Computed properties of VCo2Ni3 (Cm)

This crystal was derived from VNi5 (C2/m) by replacing 40% of the Ni by Co in an ordered pattern.

VASP relaxed the cell in r2SCAN, with PBE PAW potentials (V_sv, Co, Ni), a 500 eV cutoff, Gaussian smearing of 0.1 eV. A copy was also relaxed with the machine-learned potential SevenNet-0.

Computing times, on virtual CPUs of a shared Intel Xeon server
Method | k-points | One run
r2SCAN (VASP) | 13×13×9 | 14 min on 16 CPUs
SevenNet-0 | n/a | under 1 s on 1 CPU
One run is the wall time to compute the 6-atom cell from scratch, at fixed geometry with those k-points, plus any analysis of its bands, orbitals and charges, which differs between methods.

r2SCAN tends to overstate a metal's moments. The spins were started parallel, and another order may lie lower.

The crystal is monoclinic (Cm). Its primitive cell in extended XYZ format, in Å:
6
Lattice="3.951 -1.7726 -0.0027 3.951 1.7726 -0.0027 -1.6076 0 4.6825" pbc="T T T"
V 6.272 0 4.667
Ni -0.787 0 2.345
Ni 3.905 0 3.882
Ni 4.745 0 1.562
Co 2.384 0 0.791
Co 1.56 0 3.125

At 0 K, SevenNet-0 finds no imaginary vibration in a supercell of 48 atoms. Its r2SCAN energy of mixing from VNi5 and VCo5 in the C2/m structure is +15 meV/atom.

Formation energy (eV/atom): SevenNet-0 gives −0.125
Volume per atom (Å³): SevenNet-0 gives 10.92
Bulk modulus (GPa): SevenNet-0 gives 169